Relaxed structures: MgCrO4

A uniaxial stress strained MgCrO4 along [001]. Positive strain is tensile. The atoms and the rest of the lattice relaxed, so that the only stress is the imposed one.

MgCrO4 (Cmcm), -2% uniaxial strain along [001], relaxed in PBEsol (VASP):
{"group": "Cmcm", "cell": {"a": 5.5, "b": 8.354, "c": 6.234}, "sites": [["Cr", "4c", 0, 0.3591, 0.75], ["Mg", "4a", 0, 0, 0], ["O", "8f", 0, 0.2466, 0.5396], ["O", "8g", 0.248, 0.0266, 0.25]]}

MgCrO4 (Cmcm), -1% uniaxial strain along [001], relaxed in PBEsol (VASP):
{"group": "Cmcm", "cell": {"a": 5.487, "b": 8.341, "c": 6.298}, "sites": [["Cr", "4c", 0, 0.3588, 0.75], ["Mg", "4a", 0, 0, 0], ["O", "8f", 0, 0.2463, 0.5415], ["O", "8g", 0.2474, 0.0268, 0.25]]}

MgCrO4 (Cmcm), +1% uniaxial strain along [001], relaxed in PBEsol (VASP):
{"group": "Cmcm", "cell": {"a": 5.462, "b": 8.32, "c": 6.425}, "sites": [["Cr", "4c", 0, 0.3581, 0.75], ["Mg", "4a", 0, 0, 0], ["O", "8f", 0, 0.2457, 0.5451], ["O", "8g", 0.2462, 0.0275, 0.25]]}

MgCrO4 (Cmcm), +2% uniaxial strain along [001], relaxed in PBEsol (VASP):
{"group": "Cmcm", "cell": {"a": 5.45, "b": 8.31, "c": 6.488}, "sites": [["Cr", "4c", 0, 0.3577, 0.75], ["Mg", "4a", 0, 0, 0], ["O", "8f", 0, 0.2453, 0.5468], ["O", "8g", 0.2457, 0.0278, 0.25]]}

MgCrO4 (Cmcm), +2% uniaxial strain along [001], other dimensions held, relaxed in PBEsol (VASP):
{"group": "Cmcm", "cell": {"a": 5.474, "b": 8.33, "c": 6.488}, "sites": [["Cr", "4c", 0, 0.3574, 0.75], ["Mg", "4a", 0, 0, 0], ["O", "8f", 0, 0.2449, 0.5471], ["O", "8g", 0.2462, 0.0286, 0.25]]}
